Relaxed structures: BaTe

One point defect at a time was put into BaTe: Te vacancy; Ba vacancy; H interstitial. The perfect cell has 32 atoms. Its lattice was held, and the atoms relaxed.

BaTe (Fm-3m), relaxed in LDA (Quantum ESPRESSO):
{"group": "Fm-3m", "cell": {"a": 6.874}, "sites": [["Ba", "4a", 0, 0, 0], ["Te", "4b", 0, 0, 0.5]]}

A neutral Te vacancy in BaTe (Fm-3m), 32-atom cell, spin-polarized, relaxed in LDA (Quantum ESPRESSO):
{"group": "Im-3m", "cell": {"a": 13.749}, "sites": [["Ba", "8c", 0.25, 0.25, 0.25], ["Ba", "12d", 0, 0.25, 0.5], ["Ba", "12e", 0, 0, 0.2535], ["Te", "6b", 0, 0, 0.5], ["Te", "24h", 0, 0.249, 0.249]]}

A neutral Ba vacancy in BaTe (Fm-3m), 32-atom cell, spin-polarized, relaxed in LDA (Quantum ESPRESSO):
{"group": "Im-3m", "cell": {"a": 13.749}, "sites": [["Ba", "6b", 0, 0, 0.5], ["Ba", "24h", 0, 0.2483, 0.2483], ["Te", "8c", 0.25, 0.25, 0.25], ["Te", "12d", 0, 0.25, 0.5], ["Te", "12e", 0, 0, 0.2558]]}

A neutral H interstitial in BaTe (Fm-3m), 32-atom cell, spin-polarized, relaxed in LDA (Quantum ESPRESSO):
{"group": "I-43m", "cell": {"a": 13.749}, "sites": [["Ba", "8c", 0.1206, 0.1206, 0.8794], ["Ba", "24g", 0.1227, 0.3741, 0.6259], ["H", "2a", 0, 0, 0], ["Te", "8c", 0.1285, 0.1285, 0.1285], ["Te", "24g", 0.1242, 0.1242, 0.6273]]}
